Computed properties of SnSi3O8 (P-4)

This crystal was derived from GeSi3O8 (P-4; itself made from SiO2 by substitution) by replacing Ge by Sn.

Method
Quantum ESPRESSO relaxed the cell in PBE, with SPMS 1.0 norm-conserving PBE pseudopotentials, cutoffs of 80 Ry for the orbitals and 320 Ry for the density, and Gaussian smearing of 0.02 eV. That geometry also served for the hybrid PBE0 (VASP) and mBJ (VASP). A copy was also relaxed with the machine-learned potential MACE-MPA-0.

Computing times, on virtual CPUs of a shared server
Method | k-points | One run
PBE (Quantum ESPRESSO) | 6×6×4 | 3.2 min on 8 CPUs
mBJ (VASP) | 6×6×4 | not given
PBE0 (VASP) | 3×3×2 | not given
MACE-MPA-0 | n/a | under 1 s on 1 CPU
One run is the wall time to compute the 12-atom cell from scratch, at fixed geometry with those k-points, plus any analysis of its bands, orbitals and charges, which differs between methods.

Properties
Band gap (eV): PBE gives 3.80, PBE0 gives 6.39, mBJ gives 6.03
Formation energy (eV/atom): PBE gives −2.367, MACE-MPA-0 gives −2.581
Volume per atom (Å³): PBE gives 16.69, MACE-MPA-0 gives 16.98
Harmonic-mean electron mass (m_e): PBE gives 0.824, mBJ gives 1.367

In PBE the gap is indirect; the valence edge is mainly O p; the conduction edge is mainly Sn s and O p. Local-orbital LDA in the program GPAW disagrees on the harmonic-mean electron mass, giving 2.588 m_e. The force field rigid-ion Morse has no result, as it relaxes the crystal to another structure.

Stability
At 0 K, MACE-MPA-0 finds it unstable against strain.

Structure
data_SnSi3O8
_symmetry_space_group_name_H-M 'P-4'
_symmetry_Int_Tables_number 81
_cell_length_a 5.056
_cell_length_b 5.056
_cell_length_c 7.836
_cell_angle_alpha 90
_cell_angle_beta 90
_cell_angle_gamma 90
loop_
_atom_site_label
_atom_site_fract_x
_atom_site_fract_y
_atom_site_fract_z
O1 0.7479 0.106 0.1118
O2 0.3688 0.2299 0.3461
Si1 0 0 0
Si2 0.5 0 0.2272
Sn1 0.5 0.5 0.5

Si has 4 O at 1.63 to 1.64 Å; Sn has 4 O at 1.94 Å.